Computed properties of ZnSnBr6 (R-3)

ZnSnBr6 was modelled from ZnTiCl6 (R-3; itself made from CaPtF6 by substitution) by replacing Cl by Br, then replacing Ti by Sn.

PBEsol: plane-wave DFT (VASP), gave the structure
HSE06: hybrid DFT (VASP), at the PBEsol geometry
PET-OMat-S: machine-learned potential, relaxed for itself

Computing times, on virtual CPUs of a shared server
Method | k-points | One run
PBEsol (VASP) | 5×5×5 | 2.2 min on 1 CPU
HSE06 (VASP) | 3×3×3 | 13 min on 2 CPUs
PET-OMat-S | n/a | under 1 s on 1 CPU
One run is the wall time to compute the 8-atom cell from scratch, at fixed geometry with those k-points, plus any analysis of its bands, orbitals and charges, which differs between methods.

The formation energy's elemental references include the Br2 molecule.

data_ZnSnBr6
_symmetry_space_group_name_H-M 'R-3'
_symmetry_Int_Tables_number 148
_cell_length_a 6.534
_cell_length_b 6.534
_cell_length_c 17.727
_cell_angle_alpha 90
_cell_angle_beta 90
_cell_angle_gamma 120
loop_
_atom_site_label
_atom_site_fract_x
_atom_site_fract_y
_atom_site_fract_z
Br1 0.0035 0.335 0.0848
Sn1 0 0 0
Zn1 0 0 0.5

Zn has 6 Br at 2.60 Å; Sn has 6 Br at 2.65 Å.

Property | Method and value
Band gap (eV) | PBEsol gives 0.85, HSE06 gives 1.79
Formation energy (eV/atom) | PBEsol gives −0.783, PET-OMat-S gives −0.767
Volume per atom (Å³) | PBEsol gives 27.31, PET-OMat-S gives 29.85
Bulk modulus (GPa) | PET-OMat-S gives 21
Harmonic-mean electron mass (m_e) | PBEsol gives 0.273
Harmonic-mean hole mass (m_e) | PBEsol gives 0.49

In PBEsol the gap is direct; the valence edge is mainly Br p; the conduction edge is mainly Br p and Sn s. mBJ in the program VASP has no result, as it failed a test of convergence.

At 0 K, PET-OMat-S finds no imaginary vibration in a supercell of 64 atoms.